Computed properties of LaY4Al5 (P4/mmm)

The starting structure is a calculated one from the Alexandria database (agm006035830).

Our DFT code relaxed the cell in r2SCAN, with our DFT code's soft PAW datasets, plane waves to 500 eV, Gaussian smearing of 0.1 eV. A copy was also relaxed with PBEsol (our DFT code) and the machine-learned potential PET-OMat-S.

Computing times, on virtual CPUs of a shared AMD EPYC server
Method | k-points | One run
r2SCAN (our DFT code) | 8×8×2 | 40 s on 1 CPU
r2SCAN (VASP) | 8×8×2 | not given
PBEsol (our DFT code) | 8×8×2 | 32 s on 1 CPU
r2SCAN+SOC (our DFT code) | 8×8×2 | 47 s on 2 CPUs
v2-sregTM (VASP) | 8×8×2 | not given
HSE06 (our DFT code) | 8×8×2 | 44 s on 4 CPUs
HSE03+SOC (our DFT code) | 8×8×2 | 2.5 min on 12 CPUs
PET-OMat-S | n/a | under 1 s on 1 CPU
One run is the wall time to compute the 10-atom cell from scratch, at fixed geometry with those k-points, plus any analysis of its bands, orbitals and charges, which differs between methods.

The density of states is a broadened average over interpolated bands, and can be 20% or more from the value at the Fermi level itself.

The crystal is tetragonal (P4/mmm). Its primitive cell in JSON:
{"lattice_angstrom": [[3.6457, 0.0, 0.0], [0.0, 3.6457, 0.0], [0.0, 0.0, 18.2275]], "species": ["Al", "Al", "Al", "Al", "Al", "Y", "Y", "Y", "Y", "La"], "fractional": [[0.5, 0.5, 0.5], [0.5, 0.5, 0.1132], [0.5, 0.5, 0.8868], [0.5, 0.5, 0.3051], [0.5, 0.5, 0.6949], [0.0, 0.0, 0.2079], [0.0, 0.0, 0.7921], [0.0, 0.0, 0.4026], [0.0, 0.0, 0.5974], [0.0, 0.0, 0.0]]}

At 0 K, PBEsol finds no imaginary vibration at the zone centre.

Formation energy (eV/atom): r2SCAN gives −0.446, PBEsol gives −0.420, PET-OMat-S gives −0.411
Volume per atom (Å³): r2SCAN gives 24.23, PBEsol gives 23.37, PET-OMat-S gives 24.12
Bulk modulus (GPa): PBEsol gives 65, PET-OMat-S gives 61
Density of states at E_F (states/eV per atom): r2SCAN gives 0.35, PBEsol gives 0.36
Shear modulus (GPa): PBEsol gives 38, PET-OMat-S gives 32
Debye temperature from elasticity (K): PBEsol gives 337, PET-OMat-S gives 312
Highest phonon at Γ (cm⁻¹): PBEsol gives 236, PET-OMat-S gives 227

It has no band gap in r2SCAN. It has none in HSE06 or HSE03+SOC either.